Relaxed structures: CoPd3Au2Sn8

In CoPd3Au2Sn8, every Pd atom was replaced by Ni or Ag. Each began in the structure of CoPd3Au2Sn8, and the atoms and the lattice relaxed within its symmetry.

CoNi3Au2Sn8 (Pm), relaxed in PBEsol:
{"group": "Pm", "cell": {"a": 7.273, "b": 4.194, "c": 9.176, "beta": 105.3}, "sites": [["Au", "1a", 0.0019, 0, 0.0022], ["Au", "1b", 0.4986, 0.5, 0.9987], ["Co", "1b", 0.6008, 0.5, 0.2978], ["Ni", "1a", 0.0995, 0, 0.2977], ["Ni", "1a", 0.9009, 0, 0.7035], ["Ni", "1b", 0.3991, 0.5, 0.7022], ["Sn", "1a", 0.1985, 0, 0.5989], ["Sn", "1a", 0.3945, 0, 0.1699], ["Sn", "1a", 0.6117, 0, 0.8325], ["Sn", "1a", 0.7973, 0, 0.3981], ["Sn", "1b", 0.1092, 0.5, 0.8329], ["Sn", "1b", 0.3022, 0.5, 0.3975], ["Sn", "1b", 0.6992, 0.5, 0.5987], ["Sn", "1b", 0.8867, 0.5, 0.1693]]}

CoAg3Au2Sn8 (Pm), relaxed in PBEsol:
{"group": "Pm", "cell": {"a": 7.652, "b": 4.378, "c": 9.626, "beta": 104.58}, "sites": [["Ag", "1a", 0.0964, 0, 0.296], ["Ag", "1a", 0.9004, 0, 0.7055], ["Ag", "1b", 0.4096, 0.5, 0.7077], ["Au", "1a", 0.9989, 0, 0.0039], ["Au", "1b", 0.4957, 0.5, 0.007], ["Co", "1b", 0.6014, 0.5, 0.2952], ["Sn", "1a", 0.1979, 0, 0.5939], ["Sn", "1a", 0.3985, 0, 0.1575], ["Sn", "1a", 0.622, 0, 0.8654], ["Sn", "1a", 0.7743, 0, 0.3811], ["Sn", "1b", 0.1217, 0.5, 0.8652], ["Sn", "1b", 0.3188, 0.5, 0.3917], ["Sn", "1b", 0.7001, 0.5, 0.5795], ["Sn", "1b", 0.8642, 0.5, 0.1504]]}

CoNi3Au2Sn8 (Pm), held on the lattice of CoPd3Au2Sn8, relaxed in r2SCAN:
{"group": "Pm", "cell": {"a": 7.5, "b": 4.311, "c": 9.53, "beta": 105.05}, "sites": [["Au", "1a", 0.0019, 0, 0.0025], ["Au", "1b", 0.4989, 0.5, 0.9987], ["Co", "1b", 0.6018, 0.5, 0.2981], ["Ni", "1a", 0.1004, 0, 0.2976], ["Ni", "1a", 0.8999, 0, 0.7035], ["Ni", "1b", 0.3979, 0.5, 0.7022], ["Sn", "1a", 0.1977, 0, 0.5983], ["Sn", "1a", 0.3977, 0, 0.1746], ["Sn", "1a", 0.6097, 0, 0.8286], ["Sn", "1a", 0.7975, 0, 0.3978], ["Sn", "1b", 0.1072, 0.5, 0.8293], ["Sn", "1b", 0.3029, 0.5, 0.3974], ["Sn", "1b", 0.6985, 0.5, 0.598], ["Sn", "1b", 0.8882, 0.5, 0.1736]]}

CoNi3Au2Sn8 (Pm), held on the lattice of CoPd3Au2Sn8, relaxed in PBEsol:
{"group": "Pm", "cell": {"a": 7.464, "b": 4.285, "c": 9.478, "beta": 105.14}, "sites": [["Au", "1a", 0.0019, 0, 0.0025], ["Au", "1b", 0.499, 0.5, 0.9987], ["Co", "1b", 0.6008, 0.5, 0.2972], ["Ni", "1a", 0.0995, 0, 0.2969], ["Ni", "1a", 0.9007, 0, 0.7042], ["Ni", "1b", 0.3989, 0.5, 0.703], ["Sn", "1a", 0.1979, 0, 0.5986], ["Sn", "1a", 0.3959, 0, 0.1716], ["Sn", "1a", 0.6114, 0, 0.8314], ["Sn", "1a", 0.7973, 0, 0.3977], ["Sn", "1b", 0.1088, 0.5, 0.832], ["Sn", "1b", 0.3028, 0.5, 0.3974], ["Sn", "1b", 0.6986, 0.5, 0.5981], ["Sn", "1b", 0.8866, 0.5, 0.1707]]}
